Trigonal Ta2TiMoC2 from first principles

Ta2TiMoC2 was derived from Ta2VMoC2 (P3m1; itself made from Ta2C by substitution) by replacing V by Ti.

r2SCAN: meta-GGA DFT (VASP), gave the structure
PBEsol: plane-wave DFT (VASP), relaxed for itself
PET-OMAD-S: machine-learned potential, relaxed for itself

Computing times, on virtual CPUs of a shared Intel Xeon server
Method | k-points | One run
r2SCAN (VASP) | 15×15×4 | 4.5 min on 1 CPU
PBEsol (VASP) | 15×15×4 | 1.8 min on 1 CPU
SCAN (VASP) | 15×15×4 | 3.5 min on 2 CPUs
PET-OMAD-S | n/a | under 1 s on 1 CPU
One run is the wall time to compute the 6-atom cell from scratch, at fixed geometry with those k-points, plus any analysis of its bands, orbitals and charges, which differs between methods.

The formation energy's elemental references include diamond-cubic C. The density of states is a broadened average over interpolated bands, and can be 20% or more from the value at the Fermi level itself.

The crystal is trigonal (P3m1). Its primitive cell in extended XYZ format, in Å:
6
Lattice="3.0761 0 0 -1.538 2.6639 0 0 0 9.7028" pbc="T T T"
C 0 1.776 0.022
C 0 1.776 4.83
Ti 1.538 0.888 6.021
Mo 0 0 3.646
Ta 1.538 0.888 1.283
Ta 0 0 8.455

Formation energy (eV/atom): r2SCAN gives −0.606, PBEsol gives −0.557, PET-OMAD-S gives −0.579
Volume per atom (Å³): r2SCAN gives 13.25, PBEsol gives 13.00, PET-OMAD-S gives 13.00
Bulk modulus (GPa): PET-OMAD-S gives 216
Density of states at E_F (states/eV per atom): r2SCAN gives 0.53, PBEsol gives 0.58

It has no band gap in r2SCAN, and the states at the Fermi level are mainly Mo d, Ta d and Ti d.

At 0 K, PET-OMAD-S finds no imaginary vibration in a supercell of 24 atoms.